Relaxed structures from a DFT study of La on Si's site in ZrSiO4 (I41/amd)

They can include metastable forms and reference structures, such as a clean host or a free molecule. Learned potentials proposed many of the starting structures, and made any amorphous part.

A periodic cell (LaO64Si15Zr16, net moment 1 μB), relaxed in HSE06:
96
Lattice="6.6226 -6.6226 5.988 6.6226 6.6226 5.988 -6.6226 -6.6226 5.988" pbc="T T T"
O 1.216 -1.634 2.65
O -1.219 -1.493 2.679
Si 0.015 -1.623 3.733
Zr 3.165 1.657 3.763
O 3.334 -2.873 4.169
O 3.302 -0.438 4.166
O -0.013 -2.875 4.773
O 0.065 -0.462 4.873
Zr -0.024 -4.969 5.204
Si 3.324 -1.655 5.233
O -4.464 -5.005 5.568
O -2.09 -4.969 5.671
O 2.079 -4.971 5.658
O 4.56 -4.936 5.709
O 4.55 1.658 5.677
O 2.162 1.651 5.773
O 2.12 -1.688 6.321
O 4.539 -1.644 6.307
Zr 6.661 -1.646 6.602
Zr 6.643 5.014 6.642
Si -3.337 -4.969 6.728
Si 3.287 -4.97 6.702
Zr 0.002 -1.675 6.702
O 6.745 -6.27 6.847
O 6.901 -3.601 6.786
Si 3.39 1.654 6.795
O -0.063 -6.176 7.102
O -0.062 -3.76 7.103
O 6.62 0.449 7.154
O 6.624 2.877 7.156
O -3.382 -6.182 7.797
O 3.376 -6.154 7.818
O 3.373 -3.786 7.828
O -3.384 -3.741 7.779
O 3.392 0.427 7.845
O 3.382 2.876 7.849
Zr -3.337 -8.255 8.222
Zr 3.313 -8.293 8.221
Si -0.17 -4.968 8.176
La 5.968 -4.819 8.244
Zr 3.316 -1.647 8.223
Si 6.641 1.664 8.227
O -1.234 -8.196 8.577
O 1.217 -8.167 8.579
O 5.43 -1.877 8.633
O 1.228 -1.761 8.598
O -1.224 -1.724 8.586
O 7.855 -1.651 8.649
O -1.341 -4.962 9.27
O 1.053 -4.963 9.25
O 7.837 1.647 9.324
O 5.423 1.657 9.308
Si -0.011 -8.204 9.635
O 7.788 -4.975 9.556
Zr 2.995 -4.984 9.712
Si -0.004 -1.716 9.651
Si 6.642 -1.691 9.713
Zr 9.935 1.662 9.739
Zr 3.354 1.648 9.751
O 3.332 -9.479 10.138
O 3.191 -7.058 10.117
O 3.239 -2.911 10.135
O 9.925 -2.868 10.145
O 3.357 -0.484 10.121
O 4.983 -5.087 10.182
O 9.972 -0.428 10.159
O -0.014 -9.453 10.617
O 0.003 -0.467 10.64
O -0.006 -7.011 10.749
O -0.009 -2.905 10.763
O 6.647 -2.881 10.825
O 6.587 -0.45 10.759
Zr 0.092 -11.59 11.129
Si 3.311 -8.254 11.201
Zr -0.088 -4.951 11.239
Si 3.312 -1.694 11.205
Si 9.945 -1.654 11.216
Zr 6.747 -4.98 11.402
O 2.125 -4.979 11.643
O 4.702 -4.833 12.124
O 2.117 -8.212 12.283
O 4.533 -8.225 12.262
O 2.102 -1.686 12.273
O 4.521 -1.702 12.279
O 11.152 -1.674 12.299
O 8.73 -1.629 12.289
Zr 6.615 -1.645 12.684
Si 3.25 -4.95 12.814
O 6.719 -6.213 13.215
O 6.757 -3.716 13.218
O 3.227 -6.183 13.851
O 3.17 -3.737 13.871
Zr 3.297 -8.288 14.206
Si 6.657 -4.963 14.243
O 5.406 -4.957 15.264
O 7.893 -4.978 15.284

A periodic cell (LaO64Si15Zr16, charge +2, net moment 1 μB), relaxed in DD-RSH-CAM:
96
Lattice="6.6226 -6.6226 5.988 6.6226 6.6226 5.988 -6.6226 -6.6226 5.988" pbc="T T T"
O 1.225 -1.653 2.648
O -1.154 -1.42 2.649
Zr 3.219 1.67 3.742
Si 0.042 -1.61 3.75
O 3.35 -2.857 4.143
O 3.307 -0.433 4.155
O -0.005 -2.839 4.783
O 0.04 -0.4 4.828
Zr -0.005 -4.954 5.207
Si 3.332 -1.647 5.224
O -4.471 -4.897 5.584
O 4.566 -4.97 5.675
O -2.092 -4.948 5.668
O 2.101 -4.935 5.656
O 4.595 1.665 5.686
O 2.246 1.688 5.779
O 2.129 -1.669 6.313
O 4.539 -1.631 6.302
O 6.801 -6.39 6.627
Si -3.33 -4.943 6.723
Si 3.316 -4.946 6.676
Zr 6.655 -1.695 6.666
Zr 0.006 -1.647 6.725
Zr 6.667 4.792 6.723
Si 3.459 1.673 6.816
O 6.671 -3.716 6.906
O -0.059 -6.142 7.097
O -0.07 -3.731 7.109
O 6.645 0.412 7.152
O 6.642 2.796 7.181
O -3.395 -6.167 7.775
O 3.406 -6.122 7.812
O 3.425 -3.789 7.824
O -3.357 -3.745 7.803
O 3.415 0.461 7.861
O 3.449 2.891 7.858
Zr 3.315 -8.287 8.221
Zr -3.29 -8.249 8.204
Si -0.195 -4.939 8.155
Zr 3.336 -1.61 8.226
La 5.979 -5.182 8.322
Si 6.667 1.582 8.252
O -1.199 -8.187 8.58
O 1.232 -8.159 8.588
O -1.197 -1.667 8.626
O 1.224 -1.706 8.621
O 7.855 -1.667 8.63
O 5.433 -1.809 8.668
O 1.014 -4.934 9.243
O -1.336 -4.958 9.269
O 5.463 1.635 9.327
O 7.88 1.641 9.306
O 7.792 -4.959 9.542
Si 0.012 -8.173 9.642
Zr 2.916 -4.933 9.625
Si 0.015 -1.667 9.69
Si 6.664 -1.679 9.718
Zr 9.967 1.663 9.718
Zr 3.373 1.68 9.769
O 3.371 -9.414 10.116
O 3.26 -6.994 10.126
O 3.201 -2.867 10.104
O 3.324 -0.45 10.14
O 9.949 -2.857 10.152
O 9.976 -0.43 10.151
O 4.881 -4.832 10.525
O 0.009 -0.351 10.645
O 0.021 -9.393 10.669
O 0.014 -6.997 10.751
O 0.01 -2.856 10.798
O 6.708 -2.852 10.838
O 6.64 -0.443 10.768
Zr 0.085 -11.439 11.094
Si 3.328 -8.213 11.203
Zr -0.075 -4.995 11.234
Si 3.301 -1.674 11.197
Si 9.975 -1.645 11.219
Zr 6.909 -4.938 11.428
O 2.153 -4.932 11.609
O 4.706 -5.234 11.869
O 2.119 -8.24 12.269
O 4.534 -8.222 12.282
O 2.11 -1.716 12.284
O 4.525 -1.691 12.252
O 11.186 -1.672 12.299
O 8.775 -1.62 12.308
Zr 6.634 -1.61 12.669
Si 3.268 -4.975 12.758
O 6.777 -6.17 13.22
O 6.699 -3.716 13.18
O 3.301 -6.171 13.808
O 3.332 -3.748 13.772
Zr 3.31 -8.293 14.209
Si 6.685 -4.929 14.243
O 5.444 -4.912 15.261
O 7.909 -4.871 15.276

A periodic cell (LaO64Si15Zr16, charge +3, atomic moments summing to 1.8 μB), relaxed in r2SCAN:
96
Lattice="6.6226 -6.6226 5.988 6.6226 6.6226 5.988 -6.6226 -6.6226 5.988" pbc="T T T"
O -1.227 -1.725 2.671
O 1.187 -1.582 2.658
O 1.425 1.126 3.672
Si -0.016 -1.666 3.759
Zr 3.516 1.565 3.888
O 3.294 -2.915 4.149
O 3.357 -0.488 4.181
O 0.018 -2.899 4.806
O -0.087 -0.478 4.874
Zr 0.013 -4.958 5.235
Si 3.267 -1.709 5.235
O 4.508 -5.089 5.596
O -2.162 -4.967 5.627
O 2.083 -4.958 5.646
O 4.631 1.638 5.719
O 2.178 1.68 5.789
O -4.752 -4.993 5.991
O 2.059 -1.69 6.32
O 4.488 -1.612 6.287
Zr 6.537 -1.478 6.572
Si 3.311 -5.002 6.708
Si -3.296 -5.03 6.762
O 6.14 -3.582 6.782
Zr -0.014 -1.67 6.769
Si 3.413 1.649 6.805
Zr 6.602 4.876 6.775
O -0.01 -6.161 7.136
O 6.672 0.493 7.125
O -0.012 -3.731 7.152
O 6.673 2.888 7.163
O -3.211 -6.22 7.845
O 3.217 -6.208 7.794
O 3.379 -3.781 7.788
O -3.34 -3.793 7.855
O 3.381 0.423 7.853
O 3.419 2.87 7.856
O 5.827 -5.936 7.964
Zr -3.309 -8.309 8.213
Zr 3.294 -8.291 8.226
Si 0.03 -4.949 8.208
Zr 3.288 -1.671 8.239
Si 6.653 1.664 8.239
La 7.488 -4.099 8.252
O -1.225 -8.211 8.584
O 1.221 -8.182 8.582
O 7.809 -1.675 8.598
O 5.384 -1.596 8.612
O -1.21 -1.59 8.713
O 1.211 -1.591 8.704
O 5.436 -5.322 9.071
O -1.146 -4.923 9.321
O 1.244 -4.929 9.285
O 5.436 1.64 9.305
O 7.863 1.634 9.299
Si 0.001 -8.171 9.629
Zr 3.26 -5.002 9.686
Si 6.578 -1.624 9.696
Zr 3.36 1.639 9.709
Zr 9.923 1.628 9.693
Si 0.009 -1.558 9.797
O 3.308 -2.891 10.122
O 9.895 -2.923 10.139
O 9.9 -0.473 10.124
O 3.254 -9.539 10.169
O 3.305 -7.09 10.159
O 3.27 -0.427 10.186
O 6.654 -3.038 10.534
O 0.025 -9.405 10.646
O -0.011 -6.969 10.728
O 0.011 -2.825 10.827
O 6.62 -0.479 10.816
O -0.01 -0.373 10.947
Zr -0.079 -11.449 11.066
Si 3.284 -8.317 11.233
Zr 0.091 -4.894 11.213
Si 3.294 -1.68 11.218
Si 9.916 -1.693 11.211
Zr 6.733 -5.055 11.346
O 4.596 -4.973 11.549
O 2.144 -4.967 11.622
O 2.052 -8.336 12.301
O 4.508 -8.326 12.32
O 2.084 -1.664 12.317
O 4.545 -1.714 12.25
O 8.693 -1.712 12.272
O 11.145 -1.666 12.289
Si 3.396 -4.966 12.666
Zr 6.619 -1.627 12.707
O 6.667 -3.726 13.117
O 6.67 -6.177 13.175
O 3.366 -6.191 13.743
O 3.357 -3.762 13.755
Zr 3.368 -8.233 14.215
Si 6.673 -4.926 14.205
O 5.419 -4.93 15.235
O 7.871 -4.93 15.304
